PtSeBr2 (P21/m)

PtSeBr2 was modelled from PtTeCl2 (P21/m) by replacing Cl by Br, then replacing Te by Se.

Method
Structure relaxed by r2SCAN+rVV10 in our DFT code. Also run on that structure: the hybrid HSE06 (our DFT code). Relaxed separately: rVV10 (our DFT code).

Computing times, on virtual CPUs of a shared AMD EPYC server
Method | k-points | One run
r2SCAN+rVV10 (our DFT code) | 4×7×4 | 64 s on 1 CPU
r2SCAN+rVV10 (VASP) | 4×7×4 | not given
rVV10 (our DFT code) | 4×7×4 | 47 s on 1 CPU
TPSS (VASP) | 4×7×4 | not given
HSE06 (our DFT code) | 2×4×2 | 45 s on 1 CPU
HSEsol (our DFT code) | 2×4×2 | 51 s on 1 CPU
One run is the wall time to compute the 8-atom cell from scratch, at fixed geometry with those k-points, plus any analysis of its bands, orbitals and charges, which differs between methods.

The cell's proportions changed by 37% as it relaxed. Spin-orbit coupling is left out of the properties listed below, though the crystal holds Pt. The formation energy's elemental references include the Br2 molecule.

Structure
data_PtSeBr2
_symmetry_space_group_name_H-M 'P21/m'
_symmetry_Int_Tables_number 11
_cell_length_a 7.519
_cell_length_b 3.623
_cell_length_c 7.711
_cell_angle_alpha 90
_cell_angle_beta 102.37
_cell_angle_gamma 90
loop_
_atom_site_label
_atom_site_fract_x
_atom_site_fract_y
_atom_site_fract_z
Br1 0.5692 0.25 0.2287
Br2 0.168 0.25 0.381
Se1 0.8015 0.25 0.0454
Pt1 0.02 0.25 0.7975

Pt has 2 Br at 2.52 and 3 Se at 2.42 to 2.77 Å.

Properties
Property | Method and value
Band gap (eV) | r2SCAN+rVV10 gives 1.37, HSE06 gives 1.93, rVV10 gives 0.90
Formation energy (eV/atom) | r2SCAN+rVV10 gives −0.472, rVV10 gives −0.458
Volume per atom (Å³) | r2SCAN+rVV10 gives 25.65, rVV10 gives 26.07
Bulk modulus (GPa) | rVV10 gives 26
Harmonic-mean electron mass (m_e) | r2SCAN+rVV10 gives 0.516, rVV10 gives 0.442
Harmonic-mean hole mass (m_e) | r2SCAN+rVV10 gives 1.11, rVV10 gives 0.86

In r2SCAN+rVV10 the gap is indirect; the valence edge is mainly Br p and Se p; the conduction edge is mainly Se p, Pt d and Br p.

Stability
At 0 K, r2SCAN+rVV10 finds no imaginary vibration at the zone centre.